Relaxed structures: CdSe

In CdSe, a fraction x of the Se atoms was replaced by S. Every composition used one cell of 8 atoms with 4 of these sites, and the atoms and the lattice relaxed.

CdSe (F-43m), relaxed in PBE+D4 (CP2K):
{"group": "F-43m", "cell": {"a": 6.146}, "sites": [["Cd", "4a", 0, 0, 0], ["Se", "4c", 0.25, 0.25, 0.25]]}

Cd4Se3S (P-43m), relaxed in PBE+D4 (CP2K):
{"group": "P-43m", "cell": {"a": 6.082}, "sites": [["Cd", "4e", 0.256, 0.256, 0.256], ["S", "1b", 0.5, 0.5, 0.5], ["Se", "3d", 0, 0, 0.5]]}

Cd2SeS (P-4m2), relaxed in PBE+D4 (CP2K):
{"group": "P-4m2", "cell": {"a": 4.255, "c": 6.018}, "sites": [["Cd", "2g", 0, 0.5, 0.2381], ["S", "1a", 0, 0, 0], ["Se", "1c", 0.5, 0.5, 0.5]]}

Cd4SeS3 (P-43m), relaxed in PBE+D4 (CP2K):
{"group": "P-43m", "cell": {"a": 5.955}, "sites": [["Cd", "4e", 0.2558, 0.2558, 0.7442], ["S", "3c", 0, 0.5, 0.5], ["Se", "1a", 0, 0, 0]]}

CdS (F-43m), relaxed in PBE+D4 (CP2K):
{"group": "F-43m", "cell": {"a": 5.893}, "sites": [["Cd", "4a", 0, 0, 0], ["S", "4c", 0.25, 0.25, 0.25]]}
